Relaxed structures from a DFT study of In on Al's site in AlSb (F-43m); neutral

They can include metastable forms, forms that only their symmetry keeps from distorting, and reference structures, such as a clean host or a free molecule. Many lattices were held, and may come from another functional.

A supercell with the defect (31 Al, 1 In and 32 Sb atoms), relaxed in r2SCAN:
64
Lattice="0 12.3673 0 -12.3673 0 0 0 0 12.3673" pbc="T T T"
Al -9.251 3.114 -0.001
Al -3.112 3.111 -0.001
Al -6.183 6.188 0.002
Al 0 6.182 -0.001
Al -3.111 9.255 0.001
Al -6.183 12.366 -0.001
Sb -4.638 1.544 1.545
Sb -1.545 4.636 1.545
Sb -10.822 7.73 1.544
Sb -7.729 10.82 1.545
Sb -10.748 1.621 1.617
Sb -7.718 4.652 1.551
Sb -4.648 7.719 1.555
Sb -1.613 10.757 1.611
Al -9.254 0 3.112
Al -6.181 3.092 3.09
Al 0.001 3.113 3.114
Al -9.276 6.187 3.092
Al -3.091 6.179 3.093
Al -6.185 9.277 3.095
Al -0.002 9.256 3.109
Al -3.112 12.366 3.112
Sb -1.545 1.544 4.637
Sb -7.719 1.553 4.649
Sb -4.637 4.636 4.638
Sb -7.729 7.728 4.638
Sb -1.551 7.718 4.648
Sb -10.822 10.82 4.636
Sb -10.817 4.652 4.651
Sb -4.649 10.819 4.653
Al -6.186 0.002 6.183
Al -9.276 3.093 6.186
Al -3.092 3.091 6.181
Al -6.183 6.182 6.183
Al -0.002 6.185 6.183
Al -9.276 9.273 6.179
Al -3.092 9.274 6.186
Al 0 12.366 6.183
Sb -10.821 1.544 7.729
Sb -4.651 1.55 7.717
Sb -7.728 4.635 7.73
Sb -1.552 4.651 7.717
Sb -10.817 7.716 7.717
Sb -4.637 7.728 7.729
Sb -7.718 10.813 7.715
Sb -1.545 10.819 7.73
Al -6.183 3.094 9.277
Al 0 3.113 9.251
Al -9.275 6.178 9.273
Al -3.092 6.187 9.276
Al -12.364 9.255 9.256
Al -6.181 9.273 9.273
Al -9.252 12.366 9.252
Al -3.114 12.365 9.251
Sb -1.619 1.617 10.744
Sb -7.729 1.545 10.821
Sb -10.822 4.636 10.821
Sb -4.648 4.653 10.821
Sb -7.719 7.716 10.813
Sb -1.545 7.73 10.822
Sb -10.752 10.757 10.753
Sb -4.638 10.819 10.821
In -12.366 0.011 12.364
Al -9.255 9.255 12.364

A supercell with the defect (107 Al, 1 In and 108 Sb atoms), relaxed in r2SCAN:
216
Lattice="0 18.5509 0 -18.5509 0 0 0 0 18.5509" pbc="T T T"
Al -12.365 0 0
Al -6.184 0 -0.001
In -0.006 0.005 0.005
Al -15.433 3.118 -0.001
Al -9.275 3.093 0
Al -12.353 6.198 0.002
Al -6.196 6.198 0.001
Al 0.001 6.185 0
Al -15.458 9.276 -0.001
Al -9.275 9.281 0.002
Al -3.092 9.276 0
Al 0.001 12.367 -0.001
Al -3.115 15.435 0
Al -9.275 15.459 -0.001
Sb -10.821 1.546 1.546
Sb -4.638 1.546 1.546
Sb -7.73 4.639 1.547
Sb -1.546 4.638 1.545
Sb -17.005 7.73 1.546
Sb -4.638 7.731 1.547
Sb -13.912 10.822 1.545
Sb -7.732 10.82 1.549
Sb -1.545 10.821 1.546
Sb -17.005 13.914 1.545
Sb -10.821 13.912 1.545
Sb -13.913 17.006 1.546
Sb -7.73 17.005 1.546
Sb -16.931 1.623 1.618
Sb -13.895 4.658 1.55
Sb -10.814 7.742 1.553
Sb -4.654 13.895 1.551
Sb -1.621 16.93 1.621
Al -15.434 0.004 3.115
Al -9.275 0.001 3.092
Al -3.117 -0.001 3.117
Al -12.363 3.095 3.093
Al -6.184 3.092 3.092
Al 0.001 3.118 3.116
Al -15.458 6.189 3.094
Al -9.274 6.186 3.093
Al -3.091 6.184 3.091
Al -12.369 9.28 3.095
Al -6.184 9.276 3.092
Al 0.001 9.276 3.092
Al -15.459 12.368 3.091
Al -9.276 12.369 3.093
Al -3.092 12.363 3.094
Al 0 15.435 3.116
Al -12.366 15.46 3.091
Al -6.186 15.459 3.094
Sb -7.731 1.547 4.639
Sb -1.545 1.546 4.638
Sb -10.82 4.64 4.639
Sb -4.637 4.638 4.638
Sb -13.912 7.732 4.64
Sb -7.728 7.73 4.639
Sb -1.546 7.73 4.638
Sb -17.005 10.821 4.638
Sb -10.821 10.823 4.639
Sb -4.639 10.82 4.639
Sb -13.913 13.913 4.637
Sb -7.731 13.913 4.64
Sb -17.005 17.006 4.638
Sb -10.82 17.005 4.639
Sb -13.894 1.55 4.658
Sb -17.003 4.658 4.657
Sb -1.55 13.895 4.658
Sb -4.659 17.004 4.661
Al -12.354 0.001 6.197
Al -6.199 0.001 6.199
Al 0.001 0 6.184
Al -15.458 3.096 6.187
Al -9.275 3.094 6.184
Al -3.091 3.092 6.184
Al -12.367 6.185 6.184
Al -6.183 6.184 6.183
Al 0.001 6.198 6.197
Al -15.458 9.278 6.183
Al -9.275 9.276 6.183
Al -3.095 9.273 6.182
Al -12.367 12.368 6.183
Al -6.184 12.367 6.184
Al -0.001 12.354 6.196
Al -15.459 15.459 6.183
Al -9.276 15.459 6.184
Al -3.094 15.459 6.188
Sb -17.004 1.546 7.73
Sb -4.638 1.547 7.731
Sb -10.818 1.553 7.739
Sb -13.913 4.641 7.732
Sb -7.729 4.639 7.729
Sb -1.546 4.639 7.731
Sb -17.002 7.74 7.738
Sb -10.821 7.73 7.73
Sb -4.638 7.728 7.73
Sb -13.911 10.82 7.728
Sb -7.729 10.821 7.73
Sb -1.552 10.811 7.736
Sb -17.005 13.911 7.729
Sb -10.821 13.911 7.728
Sb -4.639 13.911 7.731
Sb -13.913 17.004 7.73
Sb -7.739 17.001 7.741
Sb -1.546 17.005 7.73
Al -15.458 0 9.275
Al -3.092 0 9.275
Al -12.369 3.097 9.279
Al -6.185 3.093 9.274
Al 0 3.093 9.275
Al -15.459 6.186 9.276
Al -9.275 6.184 9.275
Al -3.093 6.183 9.275
Al -12.367 9.275 9.275
Al -6.183 9.275 9.275
Al -0.005 9.273 9.277
Al -15.462 12.361 9.271
Al -9.275 12.366 9.275
Al -3.093 12.366 9.276
Al -12.371 15.452 9.271
Al -6.183 15.457 9.277
Al 0.001 15.458 9.275
Al -9.283 18.548 9.277
Sb -13.912 1.545 10.821
Sb -7.74 1.546 10.812
Sb -1.545 1.546 10.821
Sb -17.004 4.638 10.821
Sb -10.821 4.639 10.822
Sb -4.64 4.638 10.82
Sb -13.911 7.728 10.822
Sb -7.729 7.729 10.821
Sb -1.549 7.73 10.82
Sb -17.004 10.809 10.815
Sb -10.82 10.819 10.82
Sb -4.638 10.82 10.822
Sb -13.913 13.901 10.815
Sb -7.729 13.91 10.821
Sb -1.546 13.911 10.82
Sb -17.004 17.003 10.82
Sb -10.82 16.992 10.814
Sb -4.638 17.004 10.82
Al -12.355 -0.002 12.354
Al 0.001 -0.001 12.365
Al -15.458 3.092 12.366
Al -9.275 3.093 12.367
Al -3.094 3.093 12.363
Al -18.548 6.192 12.358
Al -12.366 6.184 12.367
Al -6.184 6.184 12.367
Al -15.457 9.272 12.366
Al -9.274 9.275 12.366
Al -3.093 9.276 12.367
Al -12.366 12.364 12.366
Al -6.182 12.367 12.367
Al 0.001 12.355 12.355
Al -15.455 15.453 12.359
Al -9.274 15.455 12.367
Al -3.091 15.458 12.366
Al -6.198 18.549 12.352
Sb -17.005 1.545 13.912
Sb -10.82 1.545 13.912
Sb -4.659 1.547 13.891
Sb -13.913 4.637 13.913
Sb -7.731 4.64 13.913
Sb -1.551 4.656 13.896
Sb -17.004 7.729 13.913
Sb -10.82 7.728 13.912
Sb -4.639 7.731 13.912
Sb -13.912 10.818 13.911
Sb -7.729 10.821 13.912
Sb -1.546 10.82 13.912
Sb -17.002 13.895 13.894
Sb -10.82 13.91 13.911
Sb -4.637 13.913 13.913
Sb -13.895 16.999 13.892
Sb -7.731 17.004 13.912
Sb -1.545 17.004 13.912
Al -15.434 -0.001 15.433
Al -3.117 0 15.432
Al 0 3.116 15.434
Al -18.548 15.438 15.436
Al -9.275 0 15.458
Al -12.365 3.093 15.459
Al -6.186 3.094 15.457
Al -15.458 6.184 15.459
Al -9.274 6.187 15.46
Al -3.094 6.189 15.458
Al -12.368 9.272 15.455
Al -6.183 9.279 15.457
Al 0.001 9.276 15.458
Al -15.458 12.363 15.455
Al -9.274 12.366 15.456
Al -3.09 12.368 15.458
Al -12.363 15.457 15.456
Al -6.183 15.459 15.458
Sb -1.62 1.619 16.928
Sb -16.936 16.941 16.935
Sb -13.912 1.546 17.004
Sb -7.73 1.546 17.005
Sb -17.005 4.638 17.005
Sb -10.82 4.64 17.006
Sb -4.657 4.658 17.003
Sb -13.912 7.729 17.005
Sb -7.735 7.742 17.005
Sb -1.546 7.73 17.005
Sb -17.005 10.821 17.005
Sb -10.816 10.813 16.997
Sb -4.637 10.822 17.004
Sb -13.897 13.895 16.999
Sb -7.73 13.912 17.004
Sb -1.544 13.913 17.005
Sb -10.821 17.004 17.004
Sb -4.638 17.005 17.005
Al -3.116 3.116 18.548
Al -12.356 12.356 18.547
Al -6.192 12.359 18.549
Al -15.436 15.438 18.547

A supercell with the defect (31 Al, 1 In and 32 Sb atoms), relaxed in HSE06 with r2SCAN's correction to the forces for the k-mesh:
64
Lattice="0 12.3073 0 -12.3073 0 0 0 0 12.3073" pbc="T T T"
Al -6.153 0 0
In 0.001 0 0
Al -9.21 3.097 -0.001
Al -3.096 3.098 0
Al -6.152 6.154 -0.001
Al 0.001 6.154 -0.001
Al -3.096 9.211 -0.001
Sb -4.616 1.539 1.538
Sb -7.681 4.626 1.541
Sb -1.538 4.616 1.538
Sb -10.769 7.692 1.538
Sb -4.625 7.682 1.543
Sb -7.692 10.768 1.538
Sb -10.7 1.608 1.608
Sb -1.608 10.7 1.608
Al -9.21 0 3.095
Al -3.097 0.001 3.096
Al -6.151 3.078 3.076
Al -0.001 3.098 3.096
Al -9.229 6.156 3.076
Al -3.077 6.152 3.077
Al -6.155 9.23 3.077
Al 0.001 9.211 3.096
Sb -7.682 1.542 4.624
Sb -1.538 1.538 4.615
Sb -10.765 4.626 4.625
Sb -4.615 4.615 4.615
Sb -7.692 7.691 4.615
Sb -1.542 7.682 4.625
Sb -10.769 10.769 4.615
Sb -4.625 10.766 4.625
Al -6.153 0.001 6.152
Al 0 0 6.153
Al -9.23 3.076 6.154
Al -3.077 3.078 6.151
Al -6.154 6.153 6.154
Al 0.001 6.154 6.152
Al -9.229 9.23 6.151
Al -3.077 9.231 6.155
Sb -10.77 1.538 7.692
Sb -4.625 1.542 7.682
Sb -7.692 4.611 7.691
Sb -1.542 4.627 7.681
Sb -10.764 7.68 7.681
Sb -4.616 7.692 7.692
Sb -7.681 10.766 7.68
Sb -1.538 10.769 7.692
Al -9.21 0 9.209
Al -3.096 0 9.21
Al -6.155 3.076 9.23
Al 0 3.098 9.21
Al -9.229 6.15 9.228
Al -3.077 6.157 9.229
Al -6.151 9.231 9.229
Al 0.001 9.21 9.209
Sb -1.608 1.608 10.7
Sb -10.7 10.699 10.7
Sb -7.692 1.537 10.769
Sb -10.769 4.615 10.769
Sb -4.625 4.625 10.764
Sb -7.681 7.68 10.764
Sb -1.538 7.692 10.769
Sb -4.615 10.769 10.769
Al -9.209 9.21 12.306

A supercell with the defect (31 Al, 1 In and 32 Sb atoms), relaxed in PBEsol with r2SCAN's correction to the forces for the k-mesh:
64
Lattice="0 12.3379 0 -12.3379 0 0 0 0 12.3379" pbc="T T T"
Al -6.169 0 0
In 0 0 0
Al -9.233 3.105 0
Al -3.105 3.105 0
Al -6.169 6.169 0
Al 0 6.169 0
Al -9.233 9.233 0
Al -3.105 9.233 0
Sb -4.627 1.542 1.542
Sb -7.7 4.638 1.548
Sb -1.542 4.626 1.542
Sb -10.796 7.711 1.542
Sb -4.638 7.699 1.548
Sb -7.712 10.796 1.542
Sb -10.729 1.609 1.609
Sb -1.609 10.729 1.609
Al -9.233 0 3.105
Al -3.105 0 3.105
Al -6.166 3.085 3.085
Al 0 3.105 3.105
Al -9.253 6.172 3.085
Al -3.085 6.166 3.085
Al 0 9.233 3.105
Al -6.172 9.253 3.085
Sb -7.7 1.548 4.639
Sb -1.542 1.542 4.627
Sb -10.79 4.638 4.639
Sb -4.627 4.627 4.627
Sb -7.711 7.711 4.627
Sb -1.548 7.699 4.639
Sb -10.796 10.796 4.627
Sb -4.638 10.79 4.639
Al -6.169 0 6.169
Al 0 0 6.169
Al -9.253 3.085 6.172
Al -3.085 3.085 6.166
Al -6.169 6.169 6.169
Al 0 6.169 6.169
Al -9.253 9.253 6.166
Al -3.085 9.253 6.172
Sb -10.796 1.542 7.712
Sb -4.638 1.548 7.7
Sb -7.711 4.627 7.711
Sb -1.548 4.638 7.7
Sb -10.79 7.699 7.7
Sb -4.627 7.711 7.711
Sb -7.7 10.79 7.7
Sb -1.542 10.796 7.712
Al -9.233 0 9.233
Al -3.105 0 9.233
Al 0 3.105 9.233
Al 0 9.233 9.233
Al -6.172 3.085 9.253
Al -9.253 6.166 9.253
Al -3.085 6.172 9.253
Al -6.166 9.253 9.253
Sb -1.609 1.609 10.729
Sb -10.729 10.729 10.729
Sb -7.712 1.542 10.796
Sb -10.796 4.626 10.796
Sb -4.638 4.638 10.79
Sb -7.7 7.699 10.79
Sb -1.542 7.711 10.796
Sb -4.627 10.796 10.796
